Relaxed structures: Li3AgCl4

Biaxial strain was applied to Li3AgCl4 in the (0001) plane. Positive strain is tensile. Indices refer to the conventional cell of the ordered crystal (R3m). The atoms and the rest of the lattice relaxed, so that the only stress is the imposed one.

Li3AgCl4 (R3m), relaxed in r2SCAN (our DFT code):
{"group": "R3m", "cell": {"a": 3.913, "c": 39.558}, "sites": [["Ag", "3a", 0, 0, 0.2465], ["Cl", "3a", 0, 0, 0.1825], ["Cl", "3a", 0, 0, 0.4373], ["Cl", "3a", 0, 0, 0.6913], ["Cl", "3a", 0, 0, 0.9453], ["Li", "3a", 0, 0, 0.0049], ["Li", "3a", 0, 0, 0.4968], ["Li", "3a", 0, 0, 0.7507]]}

Li3AgCl4 (R3m), relaxed in TM (VASP):
{"group": "R3m", "cell": {"a": 3.832, "c": 39.625}, "sites": [["Ag", "3a", 0, 0, 0.7549], ["Cl", "3a", 0, 0, 0.0537], ["Cl", "3a", 0, 0, 0.3079], ["Cl", "3a", 0, 0, 0.5624], ["Cl", "3a", 0, 0, 0.818], ["Li", "3a", 0, 0, 0.2492], ["Li", "3a", 0, 0, 0.5037], ["Li", "3a", 0, 0, 0.9949]]}

Li3AgCl4 (R3m), relaxed in BLYP (SIESTA):
{"group": "R3m", "cell": {"a": 4.084, "c": 40.656}, "sites": [["Ag", "3a", 0, 0, 0.2475], ["Cl", "3a", 0, 0, 0.1823], ["Cl", "3a", 0, 0, 0.437], ["Cl", "3a", 0, 0, 0.691], ["Cl", "3a", 0, 0, 0.9448], ["Li", "3a", 0, 0, 0.0049], ["Li", "3a", 0, 0, 0.4969], ["Li", "3a", 0, 0, 0.7508]]}

Li3AgCl4 (R3m), -1% biaxial strain in the (0001) plane, relaxed in r2SCAN (our DFT code):
{"group": "R3m", "cell": {"a": 3.874, "c": 39.885}, "sites": [["Ag", "3a", 0, 0, 0.246], ["Cl", "3a", 0, 0, 0.1827], ["Cl", "3a", 0, 0, 0.4376], ["Cl", "3a", 0, 0, 0.6916], ["Cl", "3a", 0, 0, 0.9457], ["Li", "3a", 0, 0, 0.0047], ["Li", "3a", 0, 0, 0.4965], ["Li", "3a", 0, 0, 0.7505]]}

Li3AgCl4 (R3m), -1% biaxial strain in the (0001) plane, relaxed in PBEsol (our DFT code):
{"group": "R3m", "cell": {"a": 3.868, "c": 39.249}, "sites": [["Ag", "3a", 0, 0, 0.2464], ["Cl", "3a", 0, 0, 0.1832], ["Cl", "3a", 0, 0, 0.4377], ["Cl", "3a", 0, 0, 0.6911], ["Cl", "3a", 0, 0, 0.9444], ["Li", "3a", 0, 0, 0.0043], ["Li", "3a", 0, 0, 0.4974], ["Li", "3a", 0, 0, 0.7508]]}

Li3AgCl4 (R3m), -1% biaxial strain in the (0001) plane, relaxed in BLYP (SIESTA):
{"group": "R3m", "cell": {"a": 4.043, "c": 40.957}, "sites": [["Ag", "3a", 0, 0, 0.753], ["Cl", "3a", 0, 0, 0.0548], ["Cl", "3a", 0, 0, 0.3087], ["Cl", "3a", 0, 0, 0.5627], ["Cl", "3a", 0, 0, 0.8176], ["Li", "3a", 0, 0, 0.2494], ["Li", "3a", 0, 0, 0.5033], ["Li", "3a", 0, 0, 0.9952]]}

Li3AgCl4 (R3m), +1% biaxial strain in the (0001) plane, relaxed in r2SCAN (our DFT code):
{"group": "R3m", "cell": {"a": 3.952, "c": 39.228}, "sites": [["Ag", "3a", 0, 0, 0.7531], ["Cl", "3a", 0, 0, 0.0551], ["Cl", "3a", 0, 0, 0.3091], ["Cl", "3a", 0, 0, 0.563], ["Cl", "3a", 0, 0, 0.8177], ["Li", "3a", 0, 0, 0.249], ["Li", "3a", 0, 0, 0.5029], ["Li", "3a", 0, 0, 0.9949]]}

Li3AgCl4 (R3m), +1% biaxial strain in the (0001) plane, relaxed in PBEsol (our DFT code):
{"group": "R3m", "cell": {"a": 3.946, "c": 38.519}, "sites": [["Ag", "3a", 0, 0, 0.7525], ["Cl", "3a", 0, 0, 0.0564], ["Cl", "3a", 0, 0, 0.3097], ["Cl", "3a", 0, 0, 0.5629], ["Cl", "3a", 0, 0, 0.8173], ["Li", "3a", 0, 0, 0.2487], ["Li", "3a", 0, 0, 0.5018], ["Li", "3a", 0, 0, 0.9953]]}

Li3AgCl4 (R3m), +1% biaxial strain in the (0001) plane, relaxed in BLYP (SIESTA):
{"group": "R3m", "cell": {"a": 4.125, "c": 40.346}, "sites": [["Ag", "3a", 0, 0, 0.2479], ["Cl", "3a", 0, 0, 0.1821], ["Cl", "3a", 0, 0, 0.4368], ["Cl", "3a", 0, 0, 0.6907], ["Cl", "3a", 0, 0, 0.9445], ["Li", "3a", 0, 0, 0.0051], ["Li", "3a", 0, 0, 0.4972], ["Li", "3a", 0, 0, 0.751]]}

Li3AgCl4 (R3m), +2% biaxial strain in the (0001) plane, relaxed in r2SCAN (our DFT code):
{"group": "R3m", "cell": {"a": 3.991, "c": 38.894}, "sites": [["Ag", "3a", 0, 0, 0.7525], ["Cl", "3a", 0, 0, 0.0555], ["Cl", "3a", 0, 0, 0.3094], ["Cl", "3a", 0, 0, 0.5632], ["Cl", "3a", 0, 0, 0.818], ["Li", "3a", 0, 0, 0.2488], ["Li", "3a", 0, 0, 0.5026], ["Li", "3a", 0, 0, 0.9947]]}

Li3AgCl4 (R3m), +2% biaxial strain in the (0001) plane, relaxed in PBEsol (our DFT code):
{"group": "R3m", "cell": {"a": 3.985, "c": 38.152}, "sites": [["Ag", "3a", 0, 0, 0.7519], ["Cl", "3a", 0, 0, 0.0569], ["Cl", "3a", 0, 0, 0.3101], ["Cl", "3a", 0, 0, 0.5632], ["Cl", "3a", 0, 0, 0.8176], ["Li", "3a", 0, 0, 0.2485], ["Li", "3a", 0, 0, 0.5015], ["Li", "3a", 0, 0, 0.995]]}

Li3AgCl4 (R3m), +2% biaxial strain in the (0001) plane, relaxed in BLYP (SIESTA):
{"group": "R3m", "cell": {"a": 4.166, "c": 40.02}, "sites": [["Ag", "3a", 0, 0, 0.7516], ["Cl", "3a", 0, 0, 0.056], ["Cl", "3a", 0, 0, 0.3096], ["Cl", "3a", 0, 0, 0.5634], ["Cl", "3a", 0, 0, 0.8181], ["Li", "3a", 0, 0, 0.2488], ["Li", "3a", 0, 0, 0.5025], ["Li", "3a", 0, 0, 0.9948]]}

Li3AgCl4 (R3m), +2% biaxial strain in the (0001) plane, other dimensions held, relaxed in r2SCAN (our DFT code):
{"group": "R3m", "cell": {"a": 3.991, "c": 39.559}, "sites": [["Ag", "3a", 0, 0, 0.7528], ["Cl", "3a", 0, 0, 0.0555], ["Cl", "3a", 0, 0, 0.3092], ["Cl", "3a", 0, 0, 0.5629], ["Cl", "3a", 0, 0, 0.8174], ["Li", "3a", 0, 0, 0.2491], ["Li", "3a", 0, 0, 0.5027], ["Li", "3a", 0, 0, 0.9952]]}

Li3AgCl4 (R3m), +2% biaxial strain in the (0001) plane, other dimensions held, relaxed in PBEsol (our DFT code):
{"group": "R3m", "cell": {"a": 3.985, "c": 38.881}, "sites": [["Ag", "3a", 0, 0, 0.7522], ["Cl", "3a", 0, 0, 0.0569], ["Cl", "3a", 0, 0, 0.3098], ["Cl", "3a", 0, 0, 0.5628], ["Cl", "3a", 0, 0, 0.8168], ["Li", "3a", 0, 0, 0.2488], ["Li", "3a", 0, 0, 0.5017], ["Li", "3a", 0, 0, 0.9957]]}

Li3AgCl4 (R3m), +2% biaxial strain in the (0001) plane, other dimensions held, relaxed in BLYP (SIESTA):
{"group": "R3m", "cell": {"a": 4.166, "c": 40.658}, "sites": [["Ag", "3a", 0, 0, 0.7518], ["Cl", "3a", 0, 0, 0.0559], ["Cl", "3a", 0, 0, 0.3094], ["Cl", "3a", 0, 0, 0.5631], ["Cl", "3a", 0, 0, 0.8176], ["Li", "3a", 0, 0, 0.249], ["Li", "3a", 0, 0, 0.5027], ["Li", "3a", 0, 0, 0.9952]]}
